Relaxed structures: MoP2

In MoP2, one Mo atom in 12 was replaced by Ni or Pd. All runs used one cell of 36 atoms, in which the atoms and the lattice relaxed.

Ni substituting for Mo in MoP2 (Cmc21), 1 in 12, relaxed in r2SCAN:
36
Lattice="4.6935 5.6139 -4.9978 4.6935 -5.6413 -5.0286 -4.6935 -5.6413 -5.0286" pbc="T T T"
P 3.129 -6.451 -13.146
Mo 4.725 -4.634 -12.55
P 1.534 -2.318 -11.567
P 4.724 -2.318 -11.567
P 3.129 -4.903 -10.657
Mo 3.129 -1.135 -10.068
Mo 1.566 -6.718 -10.044
Mo 0.008 -1.077 -10.02
Mo 6.25 -1.077 -10.02
P -0.011 -3.42 -9.09
P 3.129 -3.432 -9.071
P 6.269 -3.42 -9.09
P 1.661 -9.029 -9.037
P 1.541 -0.848 -8.172
P 4.717 -0.848 -8.172
P 0.016 -6.43 -8.116
P 3.129 -6.397 -8.115
Mo -1.565 -4.605 -7.541
Mo 1.556 -4.581 -7.522
Mo 4.702 -4.581 -7.522
Mo 6.227 1.007 -7.521
Ni 3.129 1.433 -7.427
P -1.565 -2.279 -6.544
P 1.59 -2.266 -6.53
P 4.668 -2.266 -6.53
P 3.129 3.404 -6.475
P 1.632 0.73 -5.656
P 4.626 0.73 -5.656
P -3.05 -4.872 -5.611
P -0.079 -4.872 -5.611
P 3.129 -4.849 -5.613
Mo -0.001 -1.076 -5.015
Mo 3.129 -1.1 -4.952
P -0.096 -3.387 -4.009
P 3.129 -3.393 -4.027
P 1.549 -0.789 -3.087

Ni substituting for Mo in MoP2 (Cmc21), 1 in 12, relaxed in PBEsol:
36
Lattice="4.6338 5.5781 -4.9544 4.6338 -5.6052 -4.9848 -4.6338 -5.6052 -4.9848" pbc="T T T"
P 3.089 -6.425 -13.037
Mo 4.665 -4.606 -12.447
P 1.512 -2.337 -11.461
P 4.666 -2.337 -11.461
P 3.089 -4.861 -10.567
Mo 1.545 -6.674 -9.962
Mo 3.089 -1.127 -9.996
Mo 0.011 -1.066 -9.94
Mo 6.167 -1.066 -9.94
P 1.644 -8.946 -8.956
P -0.01 -3.36 -9.001
P 3.089 -3.379 -8.989
P 6.188 -3.36 -9.001
P 1.549 -0.828 -8.097
P 4.629 -0.828 -8.097
P 0.015 -6.399 -8.043
P 3.089 -6.37 -8.043
Mo -1.545 -4.575 -7.488
Mo 1.537 -4.55 -7.464
Mo 4.641 -4.55 -7.464
Mo 6.147 0.999 -7.463
Ni 3.089 1.359 -7.35
P -1.545 -2.295 -6.482
P 1.571 -2.276 -6.47
P 4.607 -2.276 -6.47
P 3.089 3.347 -6.409
P -3.017 -4.83 -5.569
P -0.072 -4.83 -5.569
P 3.089 -4.807 -5.563
P 1.604 0.737 -5.598
P 4.574 0.737 -5.598
Mo -0.001 -1.069 -4.977
Mo 3.089 -1.087 -4.917
P -0.1 -3.341 -3.972
P 3.089 -3.34 -3.982
P 1.529 -0.794 -3.059

Ni substituting for Mo in MoP2 (Cmc21), 1 in 12, relaxed in r2SCAN+rVV10:
36
Lattice="4.6818 5.6038 -4.987 4.6818 -5.6308 -5.0173 -4.6818 -5.6308 -5.0173" pbc="T T T"
P 3.121 -6.442 -13.118
Mo 4.712 -4.625 -12.522
P 1.53 -2.318 -11.541
P 4.712 -2.318 -11.541
P 3.121 -4.892 -10.632
Mo 1.561 -6.705 -10.022
Mo 0.008 -1.074 -9.999
Mo 3.121 -1.131 -10.048
Mo 6.234 -1.074 -9.999
P -0.011 -3.408 -9.069
P 3.121 -3.421 -9.05
P 6.253 -3.408 -9.069
P 1.657 -9.008 -9.016
P 1.542 -0.843 -8.153
P 4.7 -0.843 -8.153
P 0.016 -6.421 -8.097
P 3.121 -6.388 -8.096
Mo -1.561 -4.597 -7.526
Mo 1.552 -4.573 -7.507
Mo 4.69 -4.573 -7.507
Mo 6.212 1.006 -7.505
Ni 3.121 1.418 -7.409
P -1.561 -2.279 -6.53
P 1.587 -2.265 -6.515
P 4.656 -2.265 -6.515
P 3.121 3.392 -6.461
P -3.044 -4.86 -5.599
P -0.077 -4.86 -5.599
P 3.121 -4.837 -5.6
P 1.628 0.731 -5.643
P 4.614 0.731 -5.643
Mo -0.001 -1.074 -5.004
Mo 3.121 -1.096 -4.941
P -0.097 -3.378 -3.999
P 3.121 -3.382 -4.018
P 1.545 -0.79 -3.08

Ni substituting for Mo in MoP2 (Cmc21), 1 in 12, relaxed in HSE06:
36
Lattice="4.64 5.5754 -4.9626 4.64 -5.6086 -4.9999 -4.64 -5.6086 -4.9999" pbc="T T T"
P 3.093 -6.416 -13.07
Mo 4.681 -4.614 -12.477
P 1.507 -2.323 -11.496
P 4.68 -2.323 -11.496
P 3.093 -4.879 -10.599
Mo 1.549 -6.677 -9.987
Mo 0.009 -1.069 -9.957
Mo 3.093 -1.142 -10.019
Mo 6.178 -1.069 -9.957
P 1.662 -8.969 -8.986
P -0.011 -3.389 -9.031
P 3.093 -3.411 -9.018
P 6.197 -3.389 -9.031
P 0.02 -6.395 -8.067
P 3.093 -6.364 -8.066
P 1.538 -0.848 -8.125
P 4.649 -0.848 -8.125
Mo -1.547 -4.583 -7.501
Mo 1.538 -4.558 -7.477
Mo 4.648 -4.558 -7.477
Mo 6.145 0.994 -7.477
Ni 3.093 1.405 -7.365
P -1.547 -2.276 -6.504
P 1.575 -2.263 -6.485
P 4.612 -2.263 -6.485
P 3.093 3.374 -6.417
P -3.006 -4.845 -5.578
P -0.087 -4.845 -5.578
P 3.093 -4.815 -5.58
P 1.617 0.722 -5.615
P 4.569 0.722 -5.615
Mo -0.002 -1.068 -4.987
Mo 3.093 -1.093 -4.916
P -0.115 -3.361 -3.986
P 3.093 -3.367 -3.997
P 1.527 -0.786 -3.067

Ni substituting for Mo in MoP2 (Cmc21), 1 in 12, relaxed in HISS:
36
Lattice="4.631 5.5541 -4.9477 4.631 -5.5903 -4.9883 -4.631 -5.5903 -4.9883" pbc="T T T"
P 3.087 -6.386 -13.037
Mo 4.681 -4.603 -12.444
P 1.498 -2.307 -11.47
P 4.677 -2.307 -11.47
P 3.087 -4.871 -10.576
Mo 1.547 -6.653 -9.961
Mo 3.087 -1.146 -9.994
Mo 0.009 -1.065 -9.927
Mo 6.166 -1.065 -9.927
P 1.671 -8.951 -8.966
P -0.011 -3.391 -9.01
P 3.087 -3.418 -9
P 6.186 -3.391 -9.01
P 1.536 -0.851 -8.106
P 4.638 -0.851 -8.106
P 0.022 -6.37 -8.048
P 3.087 -6.337 -8.047
Mo -1.544 -4.572 -7.479
Mo 1.535 -4.547 -7.455
Mo 4.64 -4.547 -7.455
Mo 6.124 0.988 -7.456
Ni 3.087 1.411 -7.34
P -1.544 -2.256 -6.491
P 1.571 -2.247 -6.469
P 4.603 -2.247 -6.469
P 3.087 3.375 -6.399
P -2.995 -4.836 -5.562
P -0.092 -4.836 -5.562
P 3.087 -4.803 -5.566
P 1.619 0.715 -5.6
P 4.556 0.715 -5.6
Mo -0.003 -1.063 -4.973
Mo 3.087 -1.09 -4.899
P -0.128 -3.361 -3.978
P 3.087 -3.368 -3.989
P 1.522 -0.78 -3.06

Pd substituting for Mo in MoP2 (Cmc21), 1 in 12, relaxed in r2SCAN:
36
Lattice="4.7428 5.6197 -5.0166 4.7428 -5.6232 -5.0205 -4.7428 -5.6232 -5.0205" pbc="T T T"
P 3.162 -6.418 -13.144
Mo 4.731 -4.599 -12.547
P 1.572 -2.276 -11.558
P 4.752 -2.276 -11.558
P 3.162 -4.872 -10.638
Mo 3.162 -1.073 -10.052
Mo 1.582 -6.696 -10.031
Mo 0.004 -1.053 -10.033
Mo 6.319 -1.053 -10.033
P 1.54 -8.989 -9.064
P -0.011 -3.385 -9.077
P 3.162 -3.388 -9.061
P 6.335 -3.385 -9.077
P 1.52 -0.83 -8.168
P 4.804 -0.83 -8.168
P 0.008 -6.404 -8.105
P 3.162 -6.367 -8.12
Mo -1.581 -4.577 -7.529
Mo 1.577 -4.558 -7.53
Mo 4.747 -4.558 -7.53
Mo 6.336 1.025 -7.526
Pd 3.162 1.33 -7.537
P -1.581 -2.263 -6.543
P 1.609 -2.245 -6.528
P 4.715 -2.245 -6.528
P 3.162 3.451 -6.499
P -3.117 -4.849 -5.628
P -0.045 -4.849 -5.628
P 3.162 -4.833 -5.614
P 1.571 0.724 -5.616
P 4.753 0.724 -5.616
Mo -0.001 -1.073 -5.011
Mo 3.162 -1.076 -4.958
P 0.041 -3.366 -4.044
P 3.162 -3.367 -4.028
P 1.573 -0.781 -3.084

Pd substituting for Mo in MoP2 (Cmc21), 1 in 12, relaxed in PBEsol:
36
Lattice="4.6812 5.5856 -4.9706 4.6812 -5.5916 -4.9774 -4.6812 -5.5916 -4.9774" pbc="T T T"
P 3.121 -6.399 -13.034
Mo 4.67 -4.577 -12.443
P 1.549 -2.3 -11.451
P 4.692 -2.3 -11.451
P 3.121 -4.836 -10.547
Mo 1.56 -6.658 -9.95
Mo 3.121 -1.073 -9.978
Mo 0.008 -1.044 -9.952
Mo 6.234 -1.044 -9.952
P 1.52 -8.914 -8.983
P -0.011 -3.331 -8.988
P 3.121 -3.341 -8.978
P 6.253 -3.331 -8.988
P 1.522 -0.82 -8.092
P 4.72 -0.82 -8.092
P 0.009 -6.378 -8.034
P 3.121 -6.346 -8.049
Mo -1.56 -4.553 -7.476
Mo 1.556 -4.533 -7.471
Mo 4.686 -4.533 -7.471
Mo 6.253 1.014 -7.465
Pd 3.121 1.276 -7.455
P -1.56 -2.282 -6.478
P 1.588 -2.26 -6.466
P 4.653 -2.26 -6.466
P 3.121 3.397 -6.429
P -3.077 -4.814 -5.584
P -0.043 -4.814 -5.584
P 3.121 -4.796 -5.565
P 1.549 0.733 -5.561
P 4.693 0.733 -5.561
Mo 0 -1.066 -4.973
Mo 3.121 -1.065 -4.924
P 0.041 -3.323 -4.006
P 3.121 -3.318 -3.982
P 1.552 -0.787 -3.057

Pd substituting for Mo in MoP2 (Cmc21), 1 in 12, relaxed in r2SCAN+rVV10:
36
Lattice="4.73 5.6101 -5.0053 4.73 -5.6137 -5.0093 -4.73 -5.6137 -5.0093" pbc="T T T"
P 3.153 -6.411 -13.116
Mo 4.718 -4.591 -12.519
P 1.567 -2.277 -11.532
P 4.739 -2.277 -11.532
P 3.153 -4.861 -10.614
Mo 1.578 -6.684 -10.009
Mo 0.004 -1.05 -10.012
Mo 3.153 -1.071 -10.03
Mo 6.302 -1.05 -10.012
P -0.011 -3.374 -9.055
P 6.318 -3.374 -9.055
P 1.537 -8.971 -9.044
P 3.153 -3.377 -9.04
P 0.008 -6.395 -8.087
P 3.153 -6.361 -8.101
P 1.519 -0.828 -8.148
P 4.788 -0.828 -8.148
Mo -1.577 -4.57 -7.514
Mo 1.573 -4.551 -7.514
Mo 4.734 -4.551 -7.514
Mo 6.319 1.023 -7.51
Pd 3.153 1.316 -7.518
P -1.577 -2.264 -6.528
P 1.604 -2.245 -6.513
P 4.703 -2.245 -6.513
P 3.153 3.438 -6.483
P -3.11 -4.839 -5.615
P -0.043 -4.839 -5.615
P 3.153 -4.822 -5.601
P 1.566 0.726 -5.603
P 4.741 0.726 -5.603
Mo -0.001 -1.071 -5
Mo 3.153 -1.072 -4.949
P 0.04 -3.357 -4.034
P 3.153 -3.356 -4.018
P 1.568 -0.782 -3.077

Pd substituting for Mo in MoP2 (Cmc21), 1 in 12, relaxed in HSE06:
36
Lattice="4.6864 5.5812 -4.9795 4.6864 -5.5945 -4.9944 -4.6864 -5.5945 -4.9944" pbc="T T T"
P 3.124 -6.389 -13.073
Mo 4.692 -4.588 -12.476
P 1.542 -2.292 -11.491
P 4.707 -2.292 -11.491
P 3.124 -4.854 -10.586
Mo 1.562 -6.661 -9.978
Mo 3.124 -1.096 -10.015
Mo 0.009 -1.047 -9.971
Mo 6.239 -1.047 -9.971
P 1.54 -8.936 -9.019
P -0.01 -3.359 -9.02
P 3.124 -3.377 -9.012
P 6.258 -3.359 -9.02
P 0.012 -6.376 -8.058
P 3.124 -6.337 -8.075
P 1.524 -0.832 -8.124
P 4.724 -0.832 -8.124
Mo -1.562 -4.56 -7.495
Mo 1.556 -4.54 -7.486
Mo 4.693 -4.54 -7.486
Mo 6.243 1.006 -7.482
Pd 3.124 1.32 -7.457
P -1.562 -2.261 -6.504
P 1.594 -2.244 -6.484
P 4.654 -2.244 -6.484
P 3.124 3.425 -6.438
P -3.062 -4.829 -5.597
P -0.062 -4.829 -5.597
P 3.124 -4.804 -5.583
P 1.564 0.717 -5.576
P 4.684 0.717 -5.576
Mo 0 -1.066 -4.984
Mo 3.124 -1.075 -4.917
P 0.022 -3.341 -4.024
P 3.124 -3.348 -3.996
P 1.55 -0.782 -3.064

Pd substituting for Mo in MoP2 (Cmc21), 1 in 12, relaxed in HISS:
36
Lattice="4.6791 5.5595 -4.9652 4.6791 -5.575 -4.9826 -4.6791 -5.575 -4.9826" pbc="T T T"
P 3.119 -6.358 -13.041
Mo 4.693 -4.575 -12.443
P 1.535 -2.275 -11.465
P 4.704 -2.275 -11.465
P 3.119 -4.845 -10.563
Mo 1.561 -6.636 -9.952
Mo 3.119 -1.099 -9.991
Mo 0.009 -1.043 -9.941
Mo 6.23 -1.043 -9.941
P 1.544 -8.915 -9
P -0.01 -3.36 -8.999
P 3.119 -3.383 -8.994
P 6.248 -3.36 -8.999
P 3.119 -6.309 -8.058
P 1.525 -0.832 -8.105
P 4.714 -0.832 -8.105
P 0.014 -6.35 -8.039
Mo -1.56 -4.548 -7.472
Mo 1.553 -4.528 -7.464
Mo 4.686 -4.528 -7.464
Mo 6.225 1 -7.46
Pd 3.119 1.328 -7.432
P -1.56 -2.241 -6.491
P 1.592 -2.227 -6.469
P 4.646 -2.227 -6.469
P 3.119 3.428 -6.423
P -3.053 -4.819 -5.581
P -0.067 -4.819 -5.581
P 3.119 -4.792 -5.569
P 1.568 0.709 -5.561
P 4.671 0.709 -5.561
Mo -0.001 -1.061 -4.969
Mo 3.119 -1.073 -4.897
P 3.119 -3.351 -3.987
P 0.016 -3.34 -4.017
P 1.545 -0.775 -3.056
